Monoclinic HfCrO5 from first principles

HfCrO5 was modelled from HfMoO5 (Pm; itself made from Ta2O5 by substitution) by replacing Mo by Cr.

How was it computed?
PBE: plane-wave DFT (VASP), gave the structure
MACE-MPA-0: machine-learned potential, relaxed for itself

Computing times, on virtual CPUs of a shared server
Method | k-points | One run
PBE (VASP) | 10×10×6 | 2.1 min on 4 CPUs
MACE-MPA-0 | n/a | under 1 s on 1 CPU
One run is the wall time to compute the 7-atom cell from scratch, at fixed geometry with those k-points, plus any analysis of its bands, orbitals and charges, which differs between methods.

A machine-learned potential finds that this structure, once disturbed, distorts and gains at least 70 meV per atom. The density of states is a broadened average over interpolated bands, and can be 20% or more from the value at the Fermi level itself. The orbitals' densities at the program's own Fermi level add up to more than the PBE density of states. Two such values in three are over 10% too low, and some by half. The properties listed below are for a state without spin. Of similar compositions that were left so, about one in seven turned out to have a magnetic state that lies lower, so the missing moment may come from the set-up.

Where are the atoms?
The crystal is monoclinic, Pm (No. 6), with a = 3.951 Å, b = 3.607 Å, c = 6.269 Å, β = 98.5°. Its sites are O 1b (0.694, 1/2, 0.794), 1b (0.210, 1/2, 0.306), 1a (0.183, 0, 0.829), 1a (0.736, 0, 0.084), 1a (0.642, 0, 0.511); Cr 1a (0.757, 0, 0.775); Hf 1a (0.278, 0, 0.201).

What does the calculation predict?
Method | Formation energy (eV/atom) | Volume per atom (Å³) | Density of states at E_F (states/eV per atom)
PBE | −2.216 | 12.62 | 0.15
MACE-MPA-0 | n/a | 13.23 | n/a

It has no band gap in PBE, and the states at the Fermi level are mainly O p and Cr d.

What is known of its stability?
At 0 K, MACE-MPA-0 finds it unstable, with imaginary vibration at the zone centre (down to 323i cm⁻¹).